AuFeO3 (Cm)

The starting structure is that of AgVO3 (Cm), with V replaced by Fe, and Ag replaced by Au.

VASP relaxed the atoms and the lattice in PBE+U, with PBE PAW potentials (O, Fe_pv, Au), a 520 eV cutoff, Gaussian smearing of 0.05 eV, U = 5.3 eV on Fe d and 7×3×7 k-points along the computed cell's own vectors. r2SCAN was run once at that geometry, with no U, from the same starting spins. The spins are collinear and spin–orbit coupling is left out, so no moment has an orbital part. An atom's moment is the part within a sphere round it, so the atoms' moments needn't add up to the cell's. In a test, such moments on V to Ni lay typically 0.2 to 0.4 μB from measured ordered moments. In a test, a search of spin orders like the one below ended with antiparallel spins for three in four known antiferromagnets, and with parallel ones for seven in eight ferromagnets.

Computing times, on virtual CPUs of a shared Intel Xeon server
Method | k-points | Work | Runs | Total CPU time
PBE+U (VASP) | 7×3×7 | 1 cell of 20 atoms, relaxed | 11 | 14 h
r2SCAN (VASP) | 7×3×7 | 1 cell of 20 atoms, fixed geometry | 1 | 2.3 h
A total includes any relaxation, mostly from another method's geometry, and further runs for band edges, spin states, other properties or references, whose cells and meshes can differ.

A machine-learned potential finds that the relaxed structure, once disturbed, distorts and gains about 39 meV per atom or more. The atoms moved far, or the cell changed much in shape, as it relaxed. So its bonds may not be those of the starting structure. In a metal, r2SCAN tends to overstate moments. The PBE+U formation energy is against the pure elements, each relaxed by the same method but with no U on Fe. It includes the fitted corrections of Wang et al. (2021) that the Materials Project uses: −0.687 eV for each O and −2.256 eV for each Fe. In a test on known compounds, such values lay typically 0.05 eV per atom from measured enthalpies, and over 0.18 in one case of ten. It doesn't show whether the crystal is stable against other compounds.

The crystal is monoclinic, Cm (No. 8), with a = 20.072 Å, b = 3.379 Å, c = 8.568 Å, β = 111.6°. These and the sites are of the conventional cell, and the computed one has 20 atoms.

Element | Site | Position | Spin moment in PBE+U (μB) | Spin moment in r2SCAN (μB)
O | 2a | 0.6317, 0, 0.2851 | −0.11 | −0.15
O | 2a | 0.7451, 0, 0.7942 | 0.09 | 0.13
O | 2a | 0.4305, 0, 0.4380 | 0.04 | 0.10
O | 2a | 0.1022, 0, 0.0092 | −0.04 | −0.06
O | 2a | 0.3713, 0, 0.7181 | −0.14 | −0.18
O | 2a | 0.9029, 0, 0.9896 | −0.05 | −0.08
O | 2a | 0.8063, 0, 0.4964 | 0.15 | 0.21
O | 2a | 0.2579, 0, 0.2161 | 0.02 | 0.02
O | 2a | 0.1979, 0, 0.5137 | 0.17 | 0.23
O | 2a | 0.0021, 0, 0.7400 | 0.00 | −0.03
O | 2a | 0.9990, 0, 0.2646 | −0.01 | −0.05
O | 2a | 0.5708, 0, 0.5643 | 0.04 | 0.10
Fe | 2a | 0.3356, 0, 0.4490 | 4.22 | 3.94
Fe | 2a | 0.8374, 0, 0.7512 | −4.20 | −3.85
Fe | 2a | 0.6635, 0, 0.5431 | 4.23 | 3.96
Fe | 2a | 0.1672, 0, 0.2501 | −4.21 | −3.92
Au | 2a | 0.2512, 0, 0.9698 | 0.16 | 0.24
Au | 2a | 0.0004, 0, 0.5019 | −0.06 | −0.03
Au | 2a | 0.4491, 0, 0.1257 | −0.04 | −0.09
Au | 2a | 0.5530, 0, 0.8772 | 0.00 | −0.04

Property | Method and value
Net spin moment of the 20-atom cell | PBE+U gives 0.29 μB, r2SCAN gives 0.47 μB
Formation energy | PBE+U gives −0.893 eV/atom
Volume | PBE+U gives 13.51 Å³ per atom

In PBE+U the state given has antiparallel spins that don't cancel, and no gap or one of under 0.1 eV. Its spins started with sizes of 5 μB on Fe. The crystal was first relaxed from a start with parallel spins, and two other patterns of signs were then tried at that geometry. The lower lay 17 meV per atom of Fe below the first state, so it was relaxed in its turn and is the one given. The first had parallel spins, with a net moment of 18.52 μB for this cell. An order that wasn't tried may lie lower. The relaxation kept the symmetry of the atoms and their starting spins. Any distortions of under 0.02 Å were then averaged out.